Crystal record: SbBO3 (P21/m)

This crystal was derived from LaBO3 (P21/m) by replacing La by Sb.

How was it computed?
Structure relaxed by PBE in the program VASP. Also run on that structure: the hybrid HSE06@PBE (GPAW) and mBJ (VASP). Relaxed separately: the machine-learned potential MACE-MPA-0.

Computing times, on virtual CPUs of a shared server
Method | k-points | One run
PBE (VASP) | 6×5×4 | not given
mBJ (VASP) | 6×5×4 | not given
HSE06@PBE (GPAW) | 4×3×2 | 2.4 min on 4 CPUs
MACE-MPA-0 | n/a | under 1 s on 1 CPU
One run is the wall time to compute the 10-atom cell from scratch, at fixed geometry with those k-points, plus any analysis of its bands, orbitals and charges, which differs between methods.

A machine-learned potential finds that this structure, once disturbed, distorts and gains at least 46 meV per atom.

Where are the atoms?
The crystal is monoclinic (P21/m). Its primitive cell in extended XYZ format, in Å:
10
Lattice="-1.4701 0 -4.3258 0 5.1584 0 6.6534 0 0.1647" pbc="T T T"
B 0.498 1.29 -4.083
B 4.686 3.869 -0.078
O 0.215 0.093 -3.467
O 4.969 2.672 -0.694
O 2.812 3.869 -3.065
O 2.371 1.29 -1.096
O 4.969 5.065 -0.694
O 0.215 2.486 -3.467
Sb 4.218 1.29 -1.926
Sb 0.966 3.869 -2.235

B has 3 O at 1.38 to 1.40 Å; Sb has 3 O at 2.00 to 2.02 Å.

What is known of its stability?
At 0 K, PBE finds it unstable, with imaginary vibration at the zone centre (down to 99i cm⁻¹).

What does the calculation predict?
Property | Method and value
Band gap (eV) | PBE gives 3.59, HSE06@PBE gives 4.82, mBJ gives 4.72
Formation energy (eV/atom) | PBE gives −1.806, MACE-MPA-0 gives −1.973
Volume per atom (Å³) | PBE gives 14.72, MACE-MPA-0 gives 14.62
Highest TO phonon at Γ (cm⁻¹) | PBE gives 1198, MACE-MPA-0 gives 1147

In PBE the gap is indirect; the valence edge is mainly O p.